Relaxed structures: RbLaAu4O8

In RbLaAu4O8, every Rb atom was replaced by Na, K or Cs. Each began in the structure of RbLaAu4O8, and the atoms and the lattice relaxed within its symmetry.

KLaAu4O8 (I-4), held on the lattice of RbLaAu4O8, relaxed in PBEsol (VASP):
{"group": "I-4", "cell": {"a": 6.283, "c": 10.175}, "sites": [["Au", "8g", 0.0126, 0.7518, 0.6248], ["K", "2a", 0, 0, 0], ["La", "2c", 0, 0.5, 0.25], ["O", "8g", 0.1306, 0.2834, 0.4493], ["O", "8g", 0.1747, 0.7695, 0.794]]}
